Relaxed structures: Ta

Films of Ta with (110) faces were cut to different thicknesses. Each has the bulk's composition, and bare surfaces. The in-plane lattice was held at the bulk's, and all atoms relaxed.

The (110) surface of Ta (Im-3m), 18.5 Å film, relaxed in PBEsol (GPAW):
8
Lattice="2.8435 0 0 -0.9478 2.6809 0 0 0 29.2305" pbc="T T F"
Ta 0.948 1.34 6.582
Ta 0 0 8.806
Ta 0.948 1.34 11.129
Ta 0 0 13.456
Ta 0.948 1.34 15.775
Ta 0 0 18.102
Ta 0.948 1.34 20.424
Ta 0 0 22.649
